Relaxed structures: TaWS4

In TaWS4, every S atom was replaced by Se or Te. Each began in the structure of TaWS4, and the atoms and the lattice relaxed within its symmetry.

TaWSe4 (P-6m2), relaxed in LDA (GPAW):
{"group": "P-6m2", "cell": {"a": 3.318, "c": 12.635}, "sites": [["Se", "2g", 0, 0, 0.1297], ["Se", "2i", "2/3", "1/3", 0.3665], ["Ta", "1b", 0, 0, 0.5], ["W", "1e", "2/3", "1/3", 0]]}

TaWTe4 (P-6m2), relaxed in LDA (GPAW):
{"group": "P-6m2", "cell": {"a": 3.532, "c": 13.527}, "sites": [["Ta", "1b", 0, 0, 0.5], ["Te", "2g", 0, 0, 0.131], ["Te", "2i", "2/3", "1/3", 0.3643], ["W", "1e", "2/3", "1/3", 0]]}

TaWSe4 (P-6m2), held on the lattice of TaWS4, relaxed in LDA (GPAW):
{"group": "P-6m2", "cell": {"a": 3.196, "c": 11.977}, "sites": [["Se", "2g", 0, 0, 0.1392], ["Se", "2i", "2/3", "1/3", 0.3571], ["Ta", "1b", 0, 0, 0.5], ["W", "1e", "2/3", "1/3", 0]]}
